Crystal record: La2TaNb3Au4 (C222)

La2TaNb3Au4 was modelled from LaTa2Ir2 (I4/mmm) by replacing 75% of the Ta by Nb in an ordered pattern, then replacing Ir by Au.

Method
The geometry is from r2SCAN (500 eV cutoff) under symmetry constraints. Values from the hybrid HSE06, PBEsol and the hybrid HSEsol+SOC follow a separate relaxation.

Computing times, on virtual CPUs of a shared AMD EPYC server
Method | k-points | One run
r2SCAN | 6×6×5 | 1.8 min on 1 CPU
PBEsol | 6×6×5 | 64 s on 1 CPU
r2SCAN (second run) | 6×6×5 | 66 s on 1 CPU
HSE06 | 6×6×5 | 95 s on 8 CPUs
HSEsol+SOC | 6×6×5 | 6.6 min on 16 CPUs
One run is the wall time to compute the 10-atom cell from scratch, at fixed geometry with those k-points, plus any analysis of its bands, orbitals and charges, which differs between methods.

The cell's proportions changed by 52% as it relaxed. A machine-learned potential finds that this structure, once disturbed, distorts and gains at least 64 meV per atom. HSE06 tends to make a metal's bands too wide and its moments too large, so a GGA is often nearer to measurement. HSEsol+SOC tends to make a metal's bands too wide and its moments too large, so a GGA is often nearer to measurement. HSEsol is HSE06's screened hybrid on PBEsol in place of PBE. The density of states is a broadened average over interpolated bands, and can be 20% or more from the value at the Fermi level itself.

Properties
Formation energy (eV/atom): r2SCAN gives −0.176, HSE06 gives −0.100, PBEsol gives −0.144
Volume per atom (Å³): r2SCAN gives 21.89, HSE06 gives 21.80, PBEsol gives 21.23, HSEsol+SOC gives 21.12
Density of states at E_F (states/eV per atom): r2SCAN gives 1.27, HSE06 gives 1.01, PBEsol gives 1.28, HSEsol+SOC gives 0.99
Highest phonon at Γ (cm⁻¹): r2SCAN gives 187, HSE06 gives 189

It has no band gap in r2SCAN. It has none in HSE06 or HSEsol+SOC either.

Stability
At 0 K, r2SCAN finds it unstable, with imaginary vibration at the zone centre (down to 69i cm⁻¹).

Structure
{"space_group": "C222 (No. 21)", "abc_angstrom": [5.559, 14.069, 5.599], "angles": [90, 90, 90], "sites": [["La", "4k", 0.25, 0.75, 0.2476], ["Nb", "2b", 0, 0.5, 0], ["Nb", "2d", 0, 0, 0.5], ["Nb", "2a", 0, 0, 0], ["Ta", "2c", 0, 0.5, 0.5], ["Au", "8l", 0.2525, 0.149, 0.2533]]}